Relaxed structures: MgZnSe2

In MgZnSe2, every Zn atom was replaced by Cd or Pb. Each began in the structure of MgZnSe2, and the atoms and the lattice relaxed within its symmetry.

MgCdSe2 (R-3m), relaxed in PBE (CP2K):
{"group": "R-3m", "cell": {"a": 4.012, "c": 19.612}, "sites": [["Cd", "3a", 0, 0, 0], ["Mg", "3b", 0, 0, 0.5], ["Se", "6c", 0, 0, 0.2468]]}

MgPbSe2 (R-3m), relaxed in PBE (CP2K):
{"group": "R-3m", "cell": {"a": 4.153, "c": 20.643}, "sites": [["Mg", "3b", 0, 0, 0.5], ["Pb", "3a", 0, 0, 0], ["Se", "6c", 0, 0, 0.2392]]}
